Relaxed structures: PdZrF6

One point defect at a time was put into PdZrF6: Zr vacancy; Pd vacancy; Pd interstitial. The perfect cell has 32 atoms. Its lattice was held, and the atoms relaxed.

PdZrF6 (R-3), relaxed in PBEsol:
{"group": "R-3", "cell": {"a": 5.795, "c": 14.37}, "sites": [["F", "18f", 0.0113, 0.4598, 0.2473], ["Pd", "3a", 0, 0, 0], ["Zr", "3b", 0, 0, 0.5]]}

PdZrF6 (R-3), relaxed in r2SCAN (doubtful: it relaxed to a cell whose proportions differ from the given one's by over 8%):
{"group": "R-3", "cell": {"a": 5.399, "c": 14.688}, "sites": [["F", "18f", 0.0115, 0.3854, 0.2466], ["Pd", "3a", 0, 0, 0], ["Zr", "3b", 0, 0, 0.5]]}

A neutral Zr vacancy in PdZrF6 (R-3), 32-atom cell, relaxed in PBEsol:
{"group": "R-3", "cell": {"a": 11.589, "c": 14.37}, "sites": [["F", "18f", 0.0046, 0.7385, 0.2377], ["F", "18f", 0.0129, 0.7716, 0.7451], ["F", "18f", 0.0585, 0.8745, 0.4052], ["F", "18f", 0.084, 0.1704, 0.9154], ["Pd", "3a", 0, 0, 0], ["Pd", "9e", 0, 0.5, 0], ["Zr", "9d", 0, 0.5, 0.5]]}

A neutral Zr vacancy in PdZrF6 (R-3), 32-atom cell, relaxed in r2SCAN (doubtful: it relaxed to a cell whose proportions differ from the given one's by over 8%):
{"group": "R-3", "cell": {"a": 10.798, "c": 14.688}, "sites": [["F", "18f", 0.0037, 0.8073, 0.7519], ["F", "18f", 0.0053, 0.702, 0.2414], ["F", "18f", 0.011, 0.8196, 0.4002], ["F", "18f", 0.0375, 0.1707, 0.9162], ["Pd", "3a", 0, 0, 0], ["Pd", "9e", 0, 0.5, 0], ["Zr", "9d", 0, 0.5, 0.5]]}

A neutral Pd vacancy in PdZrF6 (R-3), 32-atom cell, relaxed in PBEsol:
31
Lattice="5.7947 -3.3456 4.7899 -5.7947 -3.3456 4.7899 0 -6.6912 -4.7899" pbc="T T T"
F -0.248 -5.105 -3.004
Zr -0.05 -3.339 -2.323
F 1.317 -8.993 -1.316
F -1.581 -9.166 -1.164
F 1.418 -4.59 -1.122
Pd -0.016 -9.969 -0.059
Pd 2.906 -5.012 0.061
F -1.615 -1.587 0.969
F 1.569 -10.662 1.089
F -4.374 -6.15 1.127
F -1.275 -5.732 1.084
F 2.7 -3.284 1.134
F -0.165 -8.304 1.234
F 1.571 -6.09 1.408
F -3.819 -10.204 1.519
Zr -2.898 -11.644 2.343
Zr 2.874 -11.636 2.345
Zr -0.064 -6.655 2.382
F -1.575 -12.319 3.532
F 2.997 -9.897 3.479
F -1.625 -7.229 3.465
F 0.086 -4.967 3.469
F 1.099 -7.653 3.671
F 4.112 -7.184 3.652
F -5.215 -5.496 3.81
F -2.628 -10.041 3.877
Pd 2.801 -8.372 4.77
F -1.299 -4.332 5.929
F 2.548 -6.964 6.035
F -1.363 -8.91 6.076
F 1.41 -5.846 7.934

A neutral Pd interstitial in PdZrF6 (R-3), 32-atom cell, relaxed in PBEsol:
{"group": "P-1", "cell": {"a": 8.229, "b": 8.229, "c": 8.229, "alpha": 89.53, "beta": 89.53, "gamma": 89.53}, "sites": [["F", "2i", 0.0064, 0.7489, 0.5158], ["F", "2i", 0.0228, 0.7519, 0.0242], ["F", "2i", 0.0244, 0.5068, 0.2487], ["F", "2i", 0.0282, 0.0115, 0.7476], ["F", "2i", 0.232, 0.2749, 0.7072], ["F", "2i", 0.2528, 0.1705, 0.178], ["F", "2i", 0.254, 0.7708, 0.2971], ["F", "2i", 0.2877, 0.6965, 0.7706], ["F", "2i", 0.3958, 0.4334, 0.2942], ["F", "2i", 0.441, 0.0049, 0.8343], ["F", "2i", 0.4808, 0.162, 0.4397], ["F", "2i", 0.4956, 0.299, 0.9596], ["Pd", "1h", 0.5, 0.5, 0.5], ["Pd", "2i", 0.0119, 0.7515, 0.7691], ["Pd", "2i", 0.4858, 0.2453, 0.6844], ["Zr", "2i", 0.0115, 0.7489, 0.2698], ["Zr", "2i", 0.4878, 0.2208, 0.1914]]}
